Relaxed structures: LuVO4

A uniaxial stress strained LuVO4 along [110]. Positive strain is tensile. The atoms and the rest of the lattice relaxed, so that the only stress is the imposed one.

LuVO4 (I41/a), +1% uniaxial strain along [110], relaxed in r2SCAN (VASP):
{"group": "C2/c", "cell": {"a": 7.016, "b": 10.977, "c": 4.982, "beta": 134.42}, "sites": [["Lu", "4e", 0, 0.3751, 0.75], ["O", "8f", 0.1489, 0.2064, 0.1433], ["O", "8f", 0.2443, 0.4565, 0.3434], ["V", "4e", 0, 0.1234, 0.25]]}

LuVO4 (I41/a), +1% uniaxial strain along [110], relaxed in PBEsol (GPAW):
{"group": "C2/c", "cell": {"a": 6.979, "b": 10.92, "c": 4.956, "beta": 134.39}, "sites": [["Lu", "4e", 0, 0.3751, 0.75], ["O", "8f", 0.1493, 0.2067, 0.143], ["O", "8f", 0.2433, 0.457, 0.3414], ["V", "4e", 0, 0.1232, 0.25]]}

LuVO4 (I41/a), +2% uniaxial strain along [110], relaxed in r2SCAN (VASP):
{"group": "C2/c", "cell": {"a": 6.987, "b": 10.946, "c": 4.983, "beta": 133.85}, "sites": [["Lu", "4e", 0, 0.3751, 0.75], ["O", "8f", 0.1478, 0.2064, 0.1425], ["O", "8f", 0.2446, 0.4567, 0.3431], ["V", "4e", 0, 0.122, 0.25]]}

LuVO4 (I41/a), +2% uniaxial strain along [110], relaxed in PBEsol (GPAW):
{"group": "C2/c", "cell": {"a": 6.947, "b": 10.889, "c": 4.954, "beta": 133.8}, "sites": [["Lu", "4e", 0, 0.3751, 0.75], ["O", "8f", 0.148, 0.2067, 0.1422], ["O", "8f", 0.2435, 0.4572, 0.3404], ["V", "4e", 0, 0.1215, 0.25]]}

LuVO4 (I41/a), +3% uniaxial strain along [110], relaxed in r2SCAN (VASP):
{"group": "C2/c", "cell": {"a": 6.959, "b": 10.913, "c": 4.985, "beta": 133.29}, "sites": [["Lu", "4e", 0, 0.3751, 0.75], ["O", "8f", 0.1468, 0.2064, 0.1419], ["O", "8f", 0.245, 0.4568, 0.3429], ["V", "4e", 0, 0.1205, 0.25]]}

LuVO4 (I41/a), +3% uniaxial strain along [110], relaxed in PBEsol (GPAW):
{"group": "C2/c", "cell": {"a": 6.915, "b": 10.855, "c": 4.954, "beta": 133.2}, "sites": [["Lu", "4e", 0, 0.3751, 0.75], ["O", "8f", 0.1469, 0.2066, 0.1417], ["O", "8f", 0.2438, 0.4574, 0.3394], ["V", "4e", 0, 0.1198, 0.25]]}

LuVO4 (I41/a), +3% uniaxial strain along [110], other dimensions held, relaxed in r2SCAN (VASP):
{"group": "C2/c", "cell": {"a": 7.047, "b": 11.005, "c": 5.058, "beta": 134.15}, "sites": [["Lu", "4e", 0, 0.3748, 0.75], ["O", "8f", 0.1478, 0.2061, 0.6529], ["O", "8f", 0.245, 0.4559, 0.6419], ["V", "4e", 0, 0.1273, 0.25]]}

LuVO4 (I41/a), +3% uniaxial strain along [110], other dimensions held, relaxed in PBEsol (GPAW):
{"group": "C2/c", "cell": {"a": 7.012, "b": 10.948, "c": 5.033, "beta": 134.15}, "sites": [["Lu", "4e", 0, 0.3748, 0.75], ["O", "8f", 0.149, 0.2066, 0.6552], ["O", "8f", 0.2444, 0.4563, 0.6416], ["V", "4e", 0, 0.1275, 0.25]]}
